AlGa3B4N4Sb4 (P-6m2)

AlGa3B4N4Sb4 was modelled from AlBNAs (P-6m2; itself made from BN by substitution) by replacing 75% of the Al by Ga in an ordered pattern, then replacing As by Sb.

How was it computed?
VASP relaxed the cell in PBE+D3(BJ), with PBE PAW potentials (B, N, Al, Ga_d, Sb), a 520 eV cutoff, Gaussian smearing of 0.02 eV. A copy was also relaxed with the machine-learned potential PET-OMAD-S+D3(BJ).

Computing times, on virtual CPUs of a shared server
Method | k-points | One run
PBE+D3(BJ) (VASP) | 4×5×5 | 4.6 min on 1 CPU
r2SCAN+rVV10 (VASP) | 4×5×5 | 7.7 min on 2 CPUs
PET-OMAD-S+D3(BJ) | n/a | under 1 s on 1 CPU
One run is the wall time to compute the 16-atom cell from scratch, at fixed geometry with those k-points, plus any analysis of its bands, orbitals and charges, which differs between methods.

A machine-learned potential finds that this structure, once disturbed, distorts and gains at least 456 meV per atom.

Where are the atoms?
The crystal is hexagonal (P-6m2). Its primitive cell in fractional coordinates:
a, b, c = 6.381, 7.006, 7.006 Å; α, β, γ = 120°, 90°, 90°
B 0.5 0 0.0001
B 0.5 0 0.5
B 0.5 0.5 0
B 0.5 0.4999 0.5
N 0 0.3376 0.1624
N 0 0.3376 0.6752
N 0 0.8248 0.1624
N 0 0.8333 0.6667
Ga 0 0.0005 0.001
Ga 0 0.0005 0.4995
Ga 0 0.499 0.4995
Al 0 0.5 0
Sb 0.5 0.1667 0.3333
Sb 0.5 0.1666 0.8333
Sb 0.5 0.6667 0.3334
Sb 0.5 0.6667 0.8333

What is known of its stability?
At 0 K, PET-OMAD-S+D3(BJ) finds it unstable, with imaginary vibration at the zone centre (down to 282i cm⁻¹). In PBE+D3(BJ) it is unstable against its elements.

What does the calculation predict?
Property | Method and value
Formation energy (eV/atom) | PBE+D3(BJ) gives 0.548, PET-OMAD-S+D3(BJ) gives 0.533
Volume per atom (Å³) | PBE+D3(BJ) gives 16.95, PET-OMAD-S+D3(BJ) gives 16.01

It has no band gap in PBE+D3(BJ).